RbVS2O8 (C2/m)

This crystal was modelled from KVS2O8 (C2/m) by replacing K by Rb.

How was it computed?
r2SCAN: meta-GGA DFT (VASP), gave the structure
HSE06: hybrid DFT (VASP), at the r2SCAN geometry
PBEsol: plane-wave DFT (VASP), relaxed for itself

Computing times, on virtual CPUs of a shared Intel Xeon server
Method | k-points | One run
r2SCAN (VASP) | 8×8×4 | 3.5 min on 12 CPUs
PBEsol (VASP) | 8×8×4 | 2.5 min on 8 CPUs
HSE06 (VASP) | 4×4×2 | 20 min on 16 CPUs
One run is the wall time to compute the 12-atom cell from scratch, at fixed geometry with those k-points, plus any analysis of its bands, orbitals and charges, which differs between methods.

The formation energy's elemental references include the S8 molecule. The spins were started parallel, and another order may lie lower.

Where are the atoms?
data_RbVS2O8
_symmetry_space_group_name_H-M 'C2/m'
_symmetry_Int_Tables_number 12
_cell_length_a 8.258
_cell_length_b 5.167
_cell_length_c 8.172
_cell_angle_alpha 90
_cell_angle_beta 94.82
_cell_angle_gamma 90
loop_
_atom_site_label
_atom_site_fract_x
_atom_site_fract_y
_atom_site_fract_z
O1 0.2409 0 0.5609
O2 0.6815 0 0.1439
O3 0.0227 0.268 0.3274
S1 0.6277 0 0.3074
Rb1 0 0 0
V1 0 0 0.5

What is known of its stability?
At 0 K, the machine-learned potential PET-OMat-S finds no imaginary vibration in a supercell of 48 atoms.

What does the calculation predict?
Property | Method and value
Band gap (eV) | r2SCAN gives 0.54, HSE06 gives 2.80, PBEsol gives 0.00
Formation energy (eV/atom) | r2SCAN gives −1.964, PBEsol gives −1.832
Spin moment per atom (μB) | r2SCAN gives 0.17, HSE06 gives 0.17, PBEsol gives 0.17
Volume per atom (Å³) | r2SCAN gives 14.48, PBEsol gives 14.50

In r2SCAN the valence edge is mainly V d and O p; the conduction edge is mainly V d. PBEsol+DMFT in the program w2dynamics has no result, as its self-consistent loop didn't settle.